Relaxed structures: CoNi4Si10

Shear strain was applied to CoNi4Si10 between [001] and [100]. The strain is the decrease of the right angle between them, in hundredths of a radian. Indices refer to the conventional cell of the ordered crystal (I4/m). On the cubic axes of the simpler crystal in which Co and Ni aren't told apart, [001] is of the type <100> and [100] is of the type <310>. Only the atoms relaxed in the strained cells.

CoNi4Si10 (I4/m), relaxed in LDA (CP2K):
{"group": "I4/m", "cell": {"a": 8.376, "c": 5.337}, "sites": [["Co", "2b", 0, 0, 0.5], ["Ni", "8h", 0.0994, 0.699, 0], ["Si", "4d", 0, 0.5, 0.25], ["Si", "16i", 0.1001, 0.1984, 0.251]]}

CoNi4Si10 (I4/m), +1.5% shear strain between [001] and [100], relaxed in r2SCAN (VASP):
{"group": "P-1", "cell": {"a": 5.359, "b": 6.524, "c": 6.524, "alpha": 80.75, "beta": 66.36, "gamma": 66.36}, "sites": [["Co", "1d", 0.5, 0, 0], ["Ni", "2i", 0.0995, 0.2014, 0.5994], ["Ni", "2i", 0.3009, 0.5994, 0.7986], ["Si", "2i", 0.0534, 0.0986, 0.2967], ["Si", "2i", 0.1504, 0.298, 0.903], ["Si", "2i", 0.2508, 0.5002, 0.4983], ["Si", "2i", 0.3502, 0.7016, 0.0999], ["Si", "2i", 0.4499, 0.9018, 0.7002]]}

CoNi4Si10 (I4/m), +1.5% shear strain between [001] and [100], relaxed in PBEsol (VASP):
{"group": "P-1", "cell": {"a": 5.391, "b": 6.529, "c": 6.529, "alpha": 80.65, "beta": 66.23, "gamma": 66.23}, "sites": [["Co", "1d", 0.5, 0, 0], ["Ni", "2i", 0.0994, 0.2014, 0.5997], ["Ni", "2i", 0.3007, 0.5997, 0.7987], ["Si", "2i", 0.0536, 0.0986, 0.2968], ["Si", "2i", 0.1507, 0.2981, 0.903], ["Si", "2i", 0.2507, 0.5002, 0.4984], ["Si", "2i", 0.3506, 0.7015, 0.0997], ["Si", "2i", 0.45, 0.9019, 0.7003]]}

CoNi4Si10 (I4/m), +1.5% shear strain between [001] and [100], relaxed in LDA (CP2K):
{"group": "P-1", "cell": {"a": 5.337, "b": 6.47, "c": 6.47, "alpha": 80.67, "beta": 66.25, "gamma": 66.25}, "sites": [["Co", "1d", 0.5, 0, 0], ["Ni", "2i", 0.0993, 0.2016, 0.5996], ["Ni", "2i", 0.3009, 0.5996, 0.7984], ["Si", "2i", 0.0533, 0.0985, 0.297], ["Si", "2i", 0.1504, 0.2983, 0.903], ["Si", "2i", 0.2507, 0.5002, 0.4984], ["Si", "2i", 0.3505, 0.7013, 0.0997], ["Si", "2i", 0.4499, 0.9019, 0.7001]]}

CoNi4Si10 (I4/m), +3% shear strain between [001] and [100], relaxed in r2SCAN (VASP):
{"group": "P-1", "cell": {"a": 5.359, "b": 6.499, "c": 6.499, "alpha": 81.14, "beta": 66.87, "gamma": 66.87}, "sites": [["Co", "1d", 0.5, 0, 0], ["Ni", "2i", 0.0994, 0.2014, 0.5994], ["Ni", "2i", 0.3008, 0.5995, 0.7987], ["Si", "2i", 0.0541, 0.0988, 0.2952], ["Si", "2i", 0.1498, 0.2979, 0.9045], ["Si", "2i", 0.2515, 0.5004, 0.4966], ["Si", "2i", 0.3496, 0.7014, 0.1014], ["Si", "2i", 0.4505, 0.902, 0.6987]]}

CoNi4Si10 (I4/m), +3% shear strain between [001] and [100], relaxed in PBEsol (VASP):
{"group": "P-1", "cell": {"a": 5.391, "b": 6.503, "c": 6.503, "alpha": 81.04, "beta": 66.73, "gamma": 66.73}, "sites": [["Co", "1d", 0.5, 0, 0], ["Ni", "2i", 0.0993, 0.2014, 0.5997], ["Ni", "2i", 0.3006, 0.5997, 0.7987], ["Si", "2i", 0.0542, 0.0988, 0.2954], ["Si", "2i", 0.1502, 0.2979, 0.9044], ["Si", "2i", 0.2514, 0.5005, 0.4967], ["Si", "2i", 0.3501, 0.7013, 0.1011], ["Si", "2i", 0.4505, 0.9021, 0.6988]]}

CoNi4Si10 (I4/m), +3% shear strain between [001] and [100], relaxed in LDA (CP2K):
{"group": "P-1", "cell": {"a": 5.338, "b": 6.445, "c": 6.445, "alpha": 81.06, "beta": 66.76, "gamma": 66.76}, "sites": [["Co", "1d", 0.5, 0, 0], ["Ni", "2i", 0.0992, 0.2017, 0.5996], ["Ni", "2i", 0.3008, 0.5996, 0.7984], ["Si", "2i", 0.054, 0.0987, 0.2956], ["Si", "2i", 0.1499, 0.2981, 0.9044], ["Si", "2i", 0.2514, 0.5005, 0.4968], ["Si", "2i", 0.35, 0.7011, 0.1011], ["Si", "2i", 0.4505, 0.9021, 0.6986]]}

CoNi4Si10 (I4/m), +4.5% shear strain between [001] and [100], relaxed in r2SCAN (VASP):
{"group": "P-1", "cell": {"a": 5.36, "b": 6.473, "c": 6.473, "alpha": 81.53, "beta": 67.38, "gamma": 67.38}, "sites": [["Co", "1d", 0.5, 0, 0], ["Ni", "2i", 0.0993, 0.2015, 0.5994], ["Ni", "2i", 0.3006, 0.5996, 0.7987], ["Si", "2i", 0.0549, 0.0989, 0.2937], ["Si", "2i", 0.1493, 0.2977, 0.9059], ["Si", "2i", 0.2523, 0.5006, 0.4949], ["Si", "2i", 0.3491, 0.7012, 0.1028], ["Si", "2i", 0.4511, 0.9022, 0.6972]]}

CoNi4Si10 (I4/m), +4.5% shear strain between [001] and [100], relaxed in PBEsol (VASP):
{"group": "P-1", "cell": {"a": 5.392, "b": 6.478, "c": 6.478, "alpha": 81.43, "beta": 67.24, "gamma": 67.24}, "sites": [["Co", "1d", 0.5, 0, 0], ["Ni", "2i", 0.0992, 0.2014, 0.5997], ["Ni", "2i", 0.3003, 0.5999, 0.7988], ["Si", "2i", 0.0551, 0.0989, 0.2938], ["Si", "2i", 0.1497, 0.2976, 0.9059], ["Si", "2i", 0.2522, 0.5007, 0.4949], ["Si", "2i", 0.3496, 0.7011, 0.1027], ["Si", "2i", 0.4511, 0.9023, 0.6972]]}

CoNi4Si10 (I4/m), +4.5% shear strain between [001] and [100], relaxed in LDA (CP2K):
{"group": "P-1", "cell": {"a": 5.339, "b": 6.419, "c": 6.419, "alpha": 81.45, "beta": 67.26, "gamma": 67.26}, "sites": [["Co", "1d", 0.5, 0, 0], ["Ni", "2i", 0.0991, 0.2017, 0.5996], ["Ni", "2i", 0.3005, 0.5997, 0.7985], ["Si", "2i", 0.0548, 0.0988, 0.294], ["Si", "2i", 0.1494, 0.2979, 0.9059], ["Si", "2i", 0.2521, 0.5007, 0.495], ["Si", "2i", 0.3494, 0.7009, 0.1026], ["Si", "2i", 0.451, 0.9023, 0.697]]}
